HfSiZr2O8 (I-42m)

This crystal was modelled from HfZrO4 (P-4m2; itself made from HfO2 by substitution) by replacing 50% of the Hf by Ti in an ordered pattern, then replacing Ti by Si.

GPAW relaxed the cell in PBEsol, with GPAW's PBE PAW data sets, plane waves to 800 eV, Gaussian smearing of 0.1 eV. That geometry also served for G0W0@PBE (VASP). A copy was also relaxed with the machine-learned potential MACE-MPA-0.

Computing times, on virtual CPUs of a shared server
Method | k-points | One run
PBEsol (GPAW) | 7×7×7 | 2.5 min on 6 CPUs
HSE03 (VASP) | 4×4×4 | not given
G0W0@PBE (VASP) | 3×3×3 | not given
MACE-MPA-0 | n/a | under 1 s on 1 CPU
One run is the wall time to compute the 12-atom cell from scratch, at fixed geometry with those k-points, plus any analysis of its bands, orbitals and charges, which differs between methods.

The G0W0@PBE k-mesh misses a band edge, which was reached by a step of 0.40 eV along the PBEsol bands.

data_HfSiZr2O8
_symmetry_space_group_name_H-M 'I-42m'
_symmetry_Int_Tables_number 121
_cell_length_a 4.938
_cell_length_b 4.938
_cell_length_c 10.379
_cell_angle_alpha 90
_cell_angle_beta 90
_cell_angle_gamma 90
loop_
_atom_site_label
_atom_site_fract_x
_atom_site_fract_y
_atom_site_fract_z
O1 0.191 0.191 0.3394
O2 0.2047 0.2047 0.0849
Zr1 0 0.5 0.25
Si1 0 0 0
Hf1 0 0 0.5

Property | Method and value
Band gap (eV) | PBEsol gives 4.09, G0W0@PBE gives 5.84
Formation energy (eV/atom) | PBEsol gives −3.346, MACE-MPA-0 gives −3.393
Volume per atom (Å³) | PBEsol gives 10.55, MACE-MPA-0 gives 11.03
Bulk modulus (GPa) | MACE-MPA-0 gives 215
Harmonic-mean electron mass (m_e) | PBEsol gives 1.410
Harmonic-mean hole mass (m_e) | PBEsol gives 2.01

In PBEsol the gap is indirect; the valence edge is mainly O p; the conduction edge is mainly Zr d.

At 0 K, MACE-MPA-0 finds no imaginary vibration in a supercell of 48 atoms.